Zr4MnRh3 (P4/mmm)

The starting structure is a calculated one from the Alexandria database (agm006002626).

Structure relaxed by r2SCAN in our DFT code. Also run on that structure: the hybrid HSE06 (our DFT code). Relaxed separately: PBEsol (our DFT code) and the machine-learned potential MACE-MPA-0.

Computing times, on virtual CPUs of a shared AMD EPYC server
Method | k-points | One run
r2SCAN (our DFT code) | 11×11×3 | 53 s on 1 CPU
r2SCAN (VASP) | 11×11×3 | not given
PBEsol (our DFT code) | 11×11×3 | 30 s on 1 CPU
r2SCAN+rVV10 (our DFT code) | 11×11×3 | 41 s on 1 CPU
HSE06 (our DFT code) | 10×10×3 | 63 s on 6 CPUs
MACE-MPA-0 | n/a | under 1 s on 1 CPU
One run is the wall time to compute the 8-atom cell from scratch, at fixed geometry with those k-points, plus any analysis of its bands, orbitals and charges, which differs between methods.

The properties listed below are for a state with no moment on Mn. The formation energy's elemental references include antiferromagnetic fcc Mn. HSE06 tends to make a metal's bands too wide and its moments too large, so a GGA is often nearer to measurement. The density of states is a broadened average over interpolated bands, and can be 20% or more from the value at the Fermi level itself.

Property | r2SCAN | HSE06 | PBEsol | MACE-MPA-0
Formation energy (eV/atom) | −0.616 | n/a | −0.612 | −0.622
Volume per atom (Å³) | 17.26 | n/a | 16.76 | 17.54
Bulk modulus (GPa) | n/a | n/a | 178 | 139
Density of states at E_F (states/eV per atom) | 0.70 | 0.45 | 0.81 | n/a
Highest phonon at Γ (cm⁻¹) | n/a | n/a | 248 | 201

It has no band gap in r2SCAN, and the states at the Fermi level are mainly Zr d and Rh d. It has none in HSE06 either.

At 0 K, PBEsol finds no imaginary vibration at the zone centre.

data_Zr4MnRh3
_symmetry_space_group_name_H-M 'P4/mmm'
_symmetry_Int_Tables_number 123
_cell_length_a 3.289
_cell_length_b 3.289
_cell_length_c 12.764
_cell_angle_alpha 90
_cell_angle_beta 90
_cell_angle_gamma 90
loop_
_atom_site_label
_atom_site_fract_x
_atom_site_fract_y
_atom_site_fract_z
Mn1 0.5 0.5 0
Zr1 0 0 0.1195
Zr2 0 0 0.3736
Rh1 0.5 0.5 0.5
Rh2 0.5 0.5 0.251